Zr2Cr2WRe (C2/m)

Zr2Cr2WRe was built from Zr2V2WRe (C2/m; itself made from ZrVW by substitution) by replacing V by Cr.

How was it computed?
Structure relaxed by PBEsol in a DFT program. Relaxed separately: the machine-learned potential SevenNet-l3i5 and r2SCAN.

Computing times, on virtual CPUs of a shared Intel Xeon (Granite Rapids) server
Method | k-points | One run
PBEsol | 9×9×9 | 3.2 min on 1 CPU
r2SCAN | 9×9×9 | 3.2 min on 1 CPU
SevenNet-l3i5 | n/a | under 1 s on 1 CPU
One run is the wall time to compute the 6-atom cell from scratch, at fixed geometry with those k-points, plus any analysis of its bands, orbitals and charges, which differs between methods.

The density of states is a broadened average over interpolated bands, and can be 20% or more from the value at the Fermi level itself. The properties listed below are for a state with no moment on Cr.

Where are the atoms?
The crystal is monoclinic (C2/m). Its primitive cell in extended XYZ format, in Å:
6
Lattice="-2.5571 4.463 0.0413 2.5571 4.463 0.0413 0 -2.9939 -4.2702" pbc="T T T"
Cr -1.279 0.735 -2.114
Cr 1.279 0.735 -2.114
Zr 0 2.956 -3.672
Zr 0 2.976 -0.515
W 0 0 0
Re 0 -1.497 -2.135

What does the calculation predict?
Property | PBEsol | SevenNet-l3i5 | r2SCAN
Formation energy (eV/atom) | −0.169 | −0.188 | −0.091
Volume per atom (Å³) | 16.14 | 16.83 | 16.48
Bulk modulus (GPa) | 222 | 193 | n/a
Density of states at E_F (states/eV per atom) | 0.59 | n/a | 0.51
Shear modulus (GPa) | 77 | 35 | n/a
Highest phonon at Γ (cm⁻¹) | 333 | 307 | n/a

It has no band gap in PBEsol.

What is known of its stability?
At 0 K, PBEsol finds no imaginary vibration at the zone centre.